Nb8SbAs3P4 (P1)

Nb8SbAs3P4 was derived from Nb2AsP (Pc; itself made from NbP by substitution) by replacing 25% of the As by Sb in an ordered pattern.

Method
We optimised the atoms and lattice with plane-wave PBEsol in VASP. For comparison we relaxed it with the machine-learned potential PET-MAD-S 1.6.

Computing times, on virtual CPUs of a shared server
Method | k-points | One run
PBEsol (VASP) | 6×3×5 | 3.2 min on 8 CPUs
r2SCAN (VASP) | 6×3×5 | 6.8 min on 8 CPUs
PBEsol0 (VASP) | 3×2×3 | 12 min on 16 CPUs
PET-MAD-S 1.6 | n/a | under 1 s on 1 CPU
One run is the wall time to compute the 16-atom cell from scratch, at fixed geometry with those k-points, plus any analysis of its bands, orbitals and charges, which differs between methods.

The formation energy's elemental references include orthorhombic P.

Structure
The crystal is triclinic (P1). Its primitive cell in POSCAR format:
Nb8SbAs3P4
1.0
4.8367 0.0213 0.0003
0.0426 9.648 -0.0026
-2.4268 -0.0122 5.7541
P Sb As Nb
4 1 3 8
Direct
0.086 0.1854 0.1657
0.5849 0.0658 0.6615
0.5853 0.9376 0.1607
0.0906 0.816 0.6633
0.0813 0.6892 0.1704
0.5734 0.5604 0.6669
0.577 0.4384 0.1642
0.0781 0.3071 0.6632
0.4883 0.6951 0.9887
0.9928 0.5619 0.5166
0.995 0.4253 0.0017
0.4926 0.3067 0.4967
0.5078 0.1815 0.0032
0.0011 0.0579 0.4943
0.0024 0.9485 0.9923
0.5244 0.8232 0.5127

Stability
At 0 K, PET-MAD-S 1.6 finds no imaginary vibration in a supercell of 64 atoms. Its PBEsol energy of mixing from Nb2AsP and Nb2SbP in the Pc structure is +15 meV/atom.

Properties
Property | Method and value
Formation energy (eV/atom) | PBEsol gives −0.818, PET-MAD-S 1.6 gives −0.837
Volume per atom (Å³) | PBEsol gives 16.78, PET-MAD-S 1.6 gives 17.22
Bulk modulus (GPa) | PET-MAD-S 1.6 gives 162

It has no band gap in PBEsol.